Cu4Sn2SeSTe4 (Cm)

This crystal was built from Cu2GeSeTe2 (Imm2) by replacing 50% of the Se by S in an ordered pattern, then replacing Ge by Sn.

Method
The geometry is from r2SCAN (our DFT code, 500 eV cutoff) under symmetry constraints. Values from the hybrid HSE06 (our DFT code) and PBEsol (our DFT code) follow a separate relaxation.

Computing times, on virtual CPUs of a shared AMD EPYC server
Method | k-points | One run
r2SCAN (our DFT code) | 5×5×5 | 2.4 min on 2 CPUs
r2SCAN (VASP) | 5×5×5 | not given
PBEsol (our DFT code) | 5×5×5 | 3.1 min on 1 CPU
MS-B86bl (VASP) | 5×5×5 | not given
HSE06 (our DFT code) | 5×5×5 | 4.6 min on 8 CPUs
One run is the wall time to compute the 12-atom cell from scratch, at fixed geometry with those k-points, plus any analysis of its bands, orbitals and charges, which differs between methods.

The formation energy's elemental references include the S8 molecule. HSE06 tends to make a metal's bands too wide and its moments too large, so a GGA is often nearer to measurement. The density of states is a broadened average over interpolated bands, and can be 20% or more from the value at the Fermi level itself.

Structure
The crystal is monoclinic (Cm). Its primitive cell in extended XYZ format, in Å:
12
Lattice="4.2828 0 -5.8064 4.2847 0 5.8077 -2.1424 -6.3308 -2.9039" pbc="T T T"
Cu 6.422 -1.931 -2.842
Cu 2.144 -2.064 -2.923
Cu 4.287 -4.267 -0.019
Cu 4.28 -4.4 -5.746
Sn 4.244 0 5.709
Sn 4.324 0 -0.102
S 6.422 0 -1.62
Se 2.144 0 -1.68
Te 2.125 -4.095 -1.357
Te 6.443 -4.069 -1.364
Te 4.268 -2.236 1.546
Te 4.3 -2.262 -4.268

Properties
Property | Method and value
Formation energy (eV/atom) | r2SCAN gives −0.228, HSE06 gives −0.279, PBEsol gives −0.156
Volume per atom (Å³) | r2SCAN gives 26.25, HSE06 gives 26.47, PBEsol gives 25.60
Density of states within 0.4 eV of E_F (states/eV per atom) | r2SCAN gives 0.23, HSE06 gives 0.10, PBEsol gives 0.26

It has no band gap in r2SCAN, and the states at the Fermi level are mainly Te p and Cu d. It has none in HSE06 either.

Stability
At 0 K, the machine-learned potential PET-OMAD-S finds no imaginary vibration at the zone centre.